Relaxed structures: NbAl3

Hydrostatic pressure was applied to NbAl3. The atoms and the lattice relaxed at each pressure.

NbAl3 (I4/mmm), at 1.5 GPa, relaxed in PBE (GPAW):
{"group": "I4/mmm", "cell": {"a": 3.838, "c": 8.598}, "sites": [["Al", "2b", 0, 0, 0.5], ["Al", "4d", 0, 0.5, 0.25], ["Nb", "2a", 0, 0, 0]]}

NbAl3 (I4/mmm), at 1.5 GPa, relaxed in r2SCAN (VASP):
{"group": "I4/mmm", "cell": {"a": 3.818, "c": 8.537}, "sites": [["Al", "2b", 0, 0, 0.5], ["Al", "4d", 0, 0.5, 0.25], ["Nb", "2a", 0, 0, 0]]}

NbAl3 (I4/mmm), at 3 GPa, relaxed in PBE (GPAW):
{"group": "I4/mmm", "cell": {"a": 3.824, "c": 8.565}, "sites": [["Al", "2b", 0, 0, 0.5], ["Al", "4d", 0, 0.5, 0.25], ["Nb", "2a", 0, 0, 0]]}

NbAl3 (I4/mmm), at 3 GPa, relaxed in r2SCAN (VASP):
{"group": "I4/mmm", "cell": {"a": 3.805, "c": 8.506}, "sites": [["Al", "2b", 0, 0, 0.5], ["Al", "4d", 0, 0.5, 0.25], ["Nb", "2a", 0, 0, 0]]}

NbAl3 (I4/mmm), at 6 GPa, relaxed in PBE (GPAW):
{"group": "I4/mmm", "cell": {"a": 3.799, "c": 8.502}, "sites": [["Al", "2b", 0, 0, 0.5], ["Al", "4d", 0, 0.5, 0.25], ["Nb", "2a", 0, 0, 0]]}

NbAl3 (I4/mmm), at 6 GPa, relaxed in PBEsol (Quantum ESPRESSO):
{"group": "I4/mmm", "cell": {"a": 3.77, "c": 8.44}, "sites": [["Al", "2b", 0, 0, 0.5], ["Al", "4d", 0, 0.5, 0.25], ["Nb", "2a", 0, 0, 0]]}

NbAl3 (I4/mmm), at 6 GPa, relaxed in r2SCAN (VASP):
{"group": "I4/mmm", "cell": {"a": 3.781, "c": 8.448}, "sites": [["Al", "2b", 0, 0, 0.5], ["Al", "4d", 0, 0.5, 0.25], ["Nb", "2a", 0, 0, 0]]}

NbAl3 (I4/mmm), at 6 GPa, relaxed in LDA (SIESTA):
{"group": "I4/mmm", "cell": {"a": 3.743, "c": 8.377}, "sites": [["Al", "2b", 0, 0, 0.5], ["Al", "4d", 0, 0.5, 0.25], ["Nb", "2a", 0, 0, 0]]}
